Magnetic moments of NaCr4Co3O12 (Im-3)

The starting structure is that of NaV4Mn3O12 (R-3), with Mn replaced by Co, and V replaced by Cr.

Method
VASP relaxed the atoms and the lattice in PBE+U, with PBE PAW potentials (O, Na_pv, Cr_pv, Co), a 520 eV cutoff, Gaussian smearing of 0.05 eV, U = 3.7 eV on Cr d, U = 3.32 eV on Co d and 5×5×5 k-points along the computed cell's own vectors. r2SCAN was run once at that geometry, with no U, from the same starting spins. Its potential for Cr has the 3p shell in the core. The spins are collinear and spin–orbit coupling is left out, so no moment has an orbital part. An atom's moment is the part within a sphere round it, so the atoms' moments needn't add up to the cell's. In a test, such moments on V to Ni lay typically 0.2 to 0.4 μB from measured ordered moments. In a test, a search of spin orders like the one below ended with antiparallel spins for three in four known antiferromagnets, and with parallel ones for seven in eight ferromagnets.

Computing times, on virtual CPUs of a shared server
Method | k-points | Work | Runs | Total CPU time
PBE+U (VASP) | 5×5×5 | 1 cell of 20 atoms, relaxed | 17 | 8.2 h
r2SCAN (VASP) | 5×5×5 | 1 cell of 20 atoms, fixed geometry | 1 | 17 min
A total includes any relaxation, mostly from another method's geometry, and further runs for band edges, spin states, other properties or references, whose cells and meshes can differ.

In a metal, r2SCAN tends to overstate moments. The PBE+U formation energy is against the pure elements, each relaxed by the same method but with no U on Cr or Co. It includes the fitted corrections of Wang et al. (2021) that the Materials Project uses: −0.687 eV for each O, −1.999 eV for each Cr and −1.638 eV for each Co. In a test on known compounds, such values lay typically 0.05 eV per atom from measured enthalpies, and over 0.18 in one case of ten. It doesn't show whether the crystal is stable against other compounds.

Results
Net spin moment of the 20-atom cell: PBE+U gives 4.00 μB, r2SCAN gives 4.00 μB
Formation energy: PBE+U gives −1.812 eV/atom
Volume: PBE+U gives 9.99 Å³ per atom

In PBE+U the state given has antiparallel spins that don't cancel, and no gap or one of under 0.1 eV. Its spins started with sizes of 4 μB on Cr and 0.6 μB on Co. The crystal was first relaxed from a start with parallel spins, and two other patterns of signs were then tried at that geometry. The lower lay 30 meV per atom of Co or Cr below the first state, so it was relaxed in its turn and is the one given. The first had parallel spins, with a net moment of 16.00 μB for this cell. An order that wasn't tried may lie lower. The relaxation kept the symmetry of the atoms and their starting spins. Any distortions of under 0.02 Å were then averaged out. The crystal started in the space group R-3 and ended in Im-3. That change may belong to this one state at 0 K, and need not be seen in a sample.

Structure
The crystal is cubic, Im-3 (No. 204), with a = 7.364 Å. These and the sites are of the conventional cell, and the computed one has 20 atoms.

Element | Site | Position | Spin moment in PBE+U (μB) | Spin moment in r2SCAN (μB)
O | 24g | 0, 0.3175, 0.1738 | −0.14 | −0.10
Na | 2a | 0, 0, 0 | 0.00 | 0.00
Cr | 8c | 1/4, 1/4, 1/4 | 2.78 | 2.60
Co | 6b | 0, 0, 1/2 | −1.80 | −1.71